Zn2Ge3Cu3O8 (P4mm)

Zn2Ge3Cu3O8 was derived from Mg2Cd3Sn3O8 (P4mm; itself made from SnO by substitution) by replacing Mg by Zn, then replacing Cd by Ge, then replacing Sn by Cu.

How was it computed?
rev-vdW-DF2: plane-wave DFT (VASP), gave the structure

Computing times, on virtual CPUs of a shared server
Method | k-points | One run
rev-vdW-DF2 (VASP) | 8×8×2 | 5.2 min on 16 CPUs
One run is the wall time to compute the 16-atom cell from scratch, at fixed geometry with those k-points, plus any analysis of its bands, orbitals and charges, which differs between methods.

A machine-learned potential finds that this structure, once disturbed, distorts and gains at least 47 meV per atom. The density of states is a broadened average over interpolated bands, and can be 20% or more from the value at the Fermi level itself. The orbitals' densities at the program's own Fermi level add up to more than the rev-vdW-DF2 density of states. Two such values in three are over 10% too low, and some by half. rev-vdW-DF2 often misses the gap of magnetic compounds like this one. The spins were started parallel, and another order may lie lower.

Where are the atoms?
data_Zn2Ge3Cu3O8
_symmetry_space_group_name_H-M 'P4mm'
_symmetry_Int_Tables_number 99
_cell_length_a 3.824
_cell_length_b 3.824
_cell_length_c 15.131
_cell_angle_alpha 90
_cell_angle_beta 90
_cell_angle_gamma 90
loop_
_atom_site_label
_atom_site_fract_x
_atom_site_fract_y
_atom_site_fract_z
O1 0 0.5 0.9817
O2 0 0.5 0.242
O3 0 0.5 0.5025
O4 0 0.5 0.7644
Zn1 0 0 0.5328
Zn2 0.5 0.5 0.9448
Ge1 0 0 0.0453
Ge2 0 0 0.3065
Ge3 0.5 0.5 0.7005
Cu1 0.5 0.5 0.2194
Cu2 0.5 0.5 0.4819
Cu3 0 0 0.7876

What does the calculation predict?
Formation energy (eV/atom): rev-vdW-DF2 gives −0.917
Spin moment per atom (μB): rev-vdW-DF2 gives 0.01
Volume per atom (Å³): rev-vdW-DF2 gives 13.83
Density of states within 0.4 eV of E_F (states/eV per atom): rev-vdW-DF2 gives 0.28

It has no band gap in rev-vdW-DF2, and the states at the Fermi level are mainly Cu d and O p. Local-orbital LDA in the program SIESTA disagrees on the volume per atom, giving 12.11 Å³.